Relaxed structures: AgSi2Bi2As

In AgSi2Bi2As, every Bi atom was replaced by P or Sb. Each began in the structure of AgSi2Bi2As, and the atoms and the lattice relaxed within its symmetry.

AgSi2AsP2 (Cc), relaxed in PBEsol (VASP):
{"group": "Cc", "cell": {"a": 6.641, "b": 11.598, "c": 6.564, "beta": 107.87}, "sites": [["Ag", "4a", 0.0135, 0.0682, 0.0062], ["As", "4a", 0.368, 0.2456, 0.6197], ["P", "4a", 0.3689, 0.3982, 0.1236], ["P", "4a", 0.395, 0.0742, 0.1319], ["Si", "4a", 0.0225, 0.4173, 0.9989], ["Si", "4a", 0.4855, 0.2418, 0.0042]]}

AgSi2Sb2As (Cc), relaxed in PBEsol (VASP):
{"group": "Cc", "cell": {"a": 7.202, "b": 12.645, "c": 7.144, "beta": 107.36}, "sites": [["Ag", "4a", 0.4935, 0.4019, 0.5059], ["As", "4a", 0.3714, 0.2381, 0.6276], ["Sb", "4a", 0.3794, 0.0839, 0.1298], ["Sb", "4a", 0.3837, 0.4125, 0.1186], ["Si", "4a", 0.0124, 0.2526, 0.4895], ["Si", "4a", 0.0131, 0.4115, 0.0131]]}

AgSi2Sb2As (Cc), held on the lattice of AgSi2Bi2As, relaxed in r2SCAN (VASP):
{"group": "Cc", "cell": {"a": 7.333, "b": 13.136, "c": 7.373, "beta": 108.71}, "sites": [["Ag", "4a", 0.0111, 0.0939, 0.994], ["As", "4a", 0.1243, 0.2608, 0.8731], ["Sb", "4a", 0.1171, 0.0919, 0.3821], ["Sb", "4a", 0.1176, 0.4175, 0.3717], ["Si", "4a", 0.488, 0.2461, 0.0071], ["Si", "4a", 0.4885, 0.0899, 0.4874]]}

AgSi2Sb2As (Cc), held on the lattice of AgSi2Bi2As, relaxed in PBEsol (VASP):
{"group": "Cc", "cell": {"a": 7.245, "b": 13.053, "c": 7.337, "beta": 108.88}, "sites": [["Ag", "4a", 0.0135, 0.0964, 0.9963], ["As", "4a", 0.123, 0.2607, 0.8721], ["Sb", "4a", 0.1136, 0.0886, 0.3816], ["Sb", "4a", 0.1201, 0.4164, 0.3717], ["Si", "4a", 0.4875, 0.247, 0.0069], ["Si", "4a", 0.4889, 0.0884, 0.4868]]}
